Relaxed structures: TiTa2Mo5

One point defect at a time was put into TiTa2Mo5: Ti-on-Mo antisite (next to 8 Mo); Ta vacancy. The perfect cell has 32 atoms. Its lattice was held, and the atoms relaxed.

TiTa2Mo5 (I4/mmm), relaxed in r2SCAN+SOC:
{"group": "I4/mmm", "cell": {"a": 6.366, "c": 6.365}, "sites": [["Mo", "2b", 0, 0, 0.5], ["Mo", "8f", 0.25, 0.25, 0.25], ["Ta", "4c", 0, 0.5, 0], ["Ti", "2a", 0, 0, 0]]}

A neutral Ti-on-Mo antisite (next to 8 Mo) in TiTa2Mo5 (I4/mmm), 32-atom cell, relaxed in r2SCAN:
{"group": "I4/mmm", "cell": {"a": 9.003, "c": 12.741}, "sites": [["Mo", "2a", 0, 0, 0], ["Mo", "4d", 0, 0.5, 0.25], ["Mo", "16n", 0, 0.2486, 0.1243], ["Mo", "16n", 0, 0.2531, 0.3735], ["Ta", "8f", 0.25, 0.25, 0.25], ["Ta", "8h", 0.2482, 0.2482, 0.5], ["Ti", "2b", 0, 0, 0.5], ["Ti", "4c", 0, 0.5, 0], ["Ti", "4e", 0, 0, 0.2519]]}

A neutral Ti-on-Mo antisite (next to 8 Mo) in TiTa2Mo5 (I4/mmm), 32-atom cell, relaxed in PBEsol:
{"group": "I4/mmm", "cell": {"a": 8.942, "c": 12.655}, "sites": [["Mo", "2a", 0, 0, 0], ["Mo", "4d", 0, 0.5, 0.25], ["Mo", "16n", 0, 0.2488, 0.1245], ["Mo", "16n", 0, 0.2525, 0.3738], ["Ta", "8f", 0.25, 0.25, 0.25], ["Ta", "8h", 0.2485, 0.2485, 0.5], ["Ti", "2b", 0, 0, 0.5], ["Ti", "4c", 0, 0.5, 0], ["Ti", "4e", 0, 0, 0.2514]]}

A neutral Ti-on-Mo antisite (next to 8 Mo) in TiTa2Mo5 (I4/mmm), 32-atom cell, relaxed in r2SCAN+SOC:
{"group": "I4/mmm", "cell": {"a": 9.002, "c": 12.73}, "sites": [["Mo", "2b", 0, 0, 0.5], ["Mo", "4d", 0, 0.5, 0.25], ["Mo", "16n", 0, 0.2487, 0.3757], ["Mo", "16n", 0, 0.2531, 0.1265], ["Ta", "8f", 0.25, 0.25, 0.25], ["Ta", "8h", 0.2482, 0.2482, 0], ["Ti", "2a", 0, 0, 0], ["Ti", "4c", 0, 0.5, 0], ["Ti", "4e", 0, 0, 0.2482]]}

A neutral Ta vacancy in TiTa2Mo5 (I4/mmm), 32-atom cell, relaxed in r2SCAN:
{"group": "Fmmm", "cell": {"a": 12.732, "b": 12.732, "c": 12.741}, "sites": [["Mo", "8c", 0, 0.25, 0.25], ["Mo", "8g", 0.2492, 0, 0.5], ["Mo", "32p", 0.1221, 0.1209, 0.121], ["Mo", "32p", 0.126, 0.1264, 0.3736], ["Ta", "4b", 0, 0, 0.5], ["Ta", "8e", 0.25, 0.25, 0], ["Ta", "8f", 0.25, 0.25, 0.25], ["Ta", "8i", 0, 0, 0.2517], ["Ti", "8d", 0.25, 0, 0.25], ["Ti", "8h", 0, 0.2474, 0.5]]}

A neutral Ta vacancy in TiTa2Mo5 (I4/mmm), 32-atom cell, relaxed in PBEsol:
{"group": "Fmmm", "cell": {"a": 12.646, "b": 12.646, "c": 12.655}, "sites": [["Mo", "8c", 0, 0.25, 0.25], ["Mo", "8g", 0.2498, 0, 0.5], ["Mo", "32p", 0.1224, 0.1216, 0.1215], ["Mo", "32p", 0.1258, 0.1261, 0.3737], ["Ta", "4b", 0, 0, 0.5], ["Ta", "8e", 0.25, 0.25, 0], ["Ta", "8f", 0.25, 0.25, 0.25], ["Ta", "8i", 0, 0, 0.251], ["Ti", "8d", 0.25, 0, 0.25], ["Ti", "8h", 0, 0.2482, 0.5]]}

A neutral Ta vacancy in TiTa2Mo5 (I4/mmm), 32-atom cell, relaxed in r2SCAN+SOC:
{"group": "Fmmm", "cell": {"a": 12.73, "b": 12.731, "c": 12.731}, "sites": [["Mo", "8e", 0.25, 0.25, 0], ["Mo", "8i", 0, 0, 0.249], ["Mo", "32p", 0.1211, 0.1208, 0.3778], ["Mo", "32p", 0.1264, 0.1264, 0.1259], ["Ta", "4a", 0, 0, 0], ["Ta", "8c", 0, 0.25, 0.25], ["Ta", "8f", 0.25, 0.25, 0.25], ["Ta", "8g", 0.2483, 0, 0], ["Ti", "8d", 0.25, 0, 0.25], ["Ti", "8h", 0, 0.2474, 0]]}
